Relaxed structures: Hf5Ru3

In Hf5Ru3, one Ru atom in 12 (site 1 of 2) was replaced by Pd, Ir or Au. All runs used one cell of 32 atoms, in which the atoms and the lattice relaxed.

Pd substituting for Ru (site 1 of 2) in Hf5Ru3 (P4/mmm), 1 in 12, relaxed in r2SCAN:
{"group": "I4/mmm", "cell": {"a": 6.489, "c": 27.477}, "sites": [["Hf", "4d", 0, 0.5, 0.25], ["Hf", "4e", 0, 0, 0.1332], ["Hf", "4e", 0, 0, 0.2501], ["Hf", "4e", 0, 0, 0.3669], ["Hf", "8g", 0, 0.5, 0.1327], ["Hf", "16m", 0.2467, 0.2467, 0.4408], ["Pd", "2a", 0, 0, 0], ["Ru", "2b", 0, 0, 0.5], ["Ru", "4c", 0, 0.5, 0], ["Ru", "16m", 0.2499, 0.2499, 0.1918]]}

Pd substituting for Ru (site 1 of 2) in Hf5Ru3 (P4/mmm), 1 in 12, relaxed in PBEsol:
{"group": "I4/mmm", "cell": {"a": 6.446, "c": 27.188}, "sites": [["Hf", "4d", 0, 0.5, 0.25], ["Hf", "4e", 0, 0, 0.1327], ["Hf", "4e", 0, 0, 0.2501], ["Hf", "4e", 0, 0, 0.3672], ["Hf", "8g", 0, 0.5, 0.1324], ["Hf", "16m", 0.2469, 0.2469, 0.4406], ["Pd", "2a", 0, 0, 0], ["Ru", "2b", 0, 0, 0.5], ["Ru", "4c", 0, 0.5, 0], ["Ru", "16m", 0.2499, 0.2499, 0.1914]]}

Ir substituting for Ru (site 1 of 2) in Hf5Ru3 (P4/mmm), 1 in 12, relaxed in r2SCAN:
{"group": "I4/mmm", "cell": {"a": 6.484, "c": 27.421}, "sites": [["Hf", "4d", 0, 0.5, 0.25], ["Hf", "4e", 0, 0, 0.1326], ["Hf", "4e", 0, 0, 0.2499], ["Hf", "4e", 0, 0, 0.367], ["Hf", "8g", 0, 0.5, 0.1327], ["Hf", "16m", 0.2489, 0.2489, 0.441], ["Ir", "2a", 0, 0, 0], ["Ru", "2b", 0, 0, 0.5], ["Ru", "4c", 0, 0.5, 0], ["Ru", "16m", 0.2499, 0.2499, 0.1916]]}

Ir substituting for Ru (site 1 of 2) in Hf5Ru3 (P4/mmm), 1 in 12, relaxed in PBEsol:
{"group": "I4/mmm", "cell": {"a": 6.442, "c": 27.137}, "sites": [["Hf", "4d", 0, 0.5, 0.25], ["Hf", "4e", 0, 0, 0.1323], ["Hf", "4e", 0, 0, 0.2499], ["Hf", "4e", 0, 0, 0.3673], ["Hf", "8g", 0, 0.5, 0.1324], ["Hf", "16m", 0.2489, 0.2489, 0.4409], ["Ir", "2a", 0, 0, 0], ["Ru", "2b", 0, 0, 0.5], ["Ru", "4c", 0, 0.5, 0], ["Ru", "16m", 0.2499, 0.2499, 0.1913]]}

Au substituting for Ru (site 1 of 2) in Hf5Ru3 (P4/mmm), 1 in 12, relaxed in r2SCAN:
{"group": "I4/mmm", "cell": {"a": 6.499, "c": 27.526}, "sites": [["Au", "2a", 0, 0, 0], ["Hf", "4d", 0, 0.5, 0.25], ["Hf", "4e", 0, 0, 0.1336], ["Hf", "4e", 0, 0, 0.2501], ["Hf", "4e", 0, 0, 0.3664], ["Hf", "8g", 0, 0.5, 0.1329], ["Hf", "16m", 0.2447, 0.2447, 0.4403], ["Ru", "2b", 0, 0, 0.5], ["Ru", "4c", 0, 0.5, 0], ["Ru", "16m", 0.2497, 0.2497, 0.1919]]}

Au substituting for Ru (site 1 of 2) in Hf5Ru3 (P4/mmm), 1 in 12, relaxed in PBEsol:
{"group": "I4/mmm", "cell": {"a": 6.456, "c": 27.235}, "sites": [["Au", "2a", 0, 0, 0], ["Hf", "4d", 0, 0.5, 0.25], ["Hf", "4e", 0, 0, 0.133], ["Hf", "4e", 0, 0, 0.25], ["Hf", "4e", 0, 0, 0.3666], ["Hf", "8g", 0, 0.5, 0.1326], ["Hf", "16m", 0.245, 0.245, 0.4401], ["Ru", "2b", 0, 0, 0.5], ["Ru", "4c", 0, 0.5, 0], ["Ru", "16m", 0.2497, 0.2497, 0.1916]]}
